Crystal record: SrGeH6 (R-3m)

SrGeH6 was derived from SrGeF6 (R-3m) by replacing F by H.

We optimised the atoms and lattice with plane-wave r2SCAN in VASP, keeping the symmetry. We then ran RPA@r2SCAN (VASP) on the result. For comparison we relaxed it with the hybrid HSE06 (VASP) and PBEsol (GPAW).

Computing times, on virtual CPUs of a shared Intel Xeon server
Method | k-points | One run
r2SCAN (VASP) | 5×5×5 | not given
r2SCAN (GPAW) | 5×5×5 | 36 s on 2 CPUs
PBEsol (GPAW) | 5×5×5 | 24 s on 1 CPU
SCAN (VASP) | 5×5×5 | not given
HSE06 (VASP) | 3×3×3 | not given
r2SCANh (VASP) | 3×3×3 | not given
RPA@r2SCAN (VASP) | n/a | not given
One run is the wall time to compute the 8-atom cell from scratch, at fixed geometry with those k-points, plus any analysis of its bands, orbitals and charges, which differs between methods. Semilocal runs correct the energies, forces and stresses of HSE06 (VASP) for a coarse k-mesh, and a single run's time leaves them out. The RPA's time for a cell covers about twenty starts of its program, on the primitive cell and several k-meshes, which count as one run.

The RPA's numerical error is about 5 meV per atom in a crystal with a clear gap and 15 in one without, or at times three times that, so it doesn't resolve smaller differences. The HSE06 k-mesh is coarse, which can put its gap about 0.1 eV off.

{"space_group": "R-3m (No. 166, hexagonal axes)", "abc_angstrom": [6.719, 6.719, 6.319], "angles": [90, 90, 120], "sites": [["H", "18h", 0.2185, 0.4369, 0.0081], ["Ge", "3b", 0, 0, 0.5], ["Sr", "3a", 0, 0, 0]]}

Property | Method and value
Band gap (eV) | r2SCAN gives 1.00, HSE06 gives 1.48, PBEsol gives 0.27
Formation energy (eV/atom) | r2SCAN gives −0.085, HSE06 gives −0.043, PBEsol gives −0.076, RPA@r2SCAN gives −0.043
Volume per atom (Å³) | r2SCAN gives 10.29, HSE06 gives 10.35, PBEsol gives 10.01
Bulk modulus (GPa) | r2SCAN gives 42, HSE06 gives 40, PBEsol gives 44
Harmonic-mean electron mass (m_e) | r2SCAN gives 0.290
Harmonic-mean hole mass (m_e) | r2SCAN gives 0.61
Shear modulus (GPa) | r2SCAN gives 25, HSE06 gives 23, PBEsol gives 22
Debye temperature from elasticity (K) | r2SCAN gives 412, HSE06 gives 400, PBEsol gives 393
Highest TO phonon at Γ (cm⁻¹) | PBEsol gives 1725

In r2SCAN the gap is indirect; the valence edge is mainly H s; the conduction edge is mainly Ge s.

At 0 K, PBEsol finds it unstable, with imaginary vibration at the zone centre (down to 206i cm⁻¹).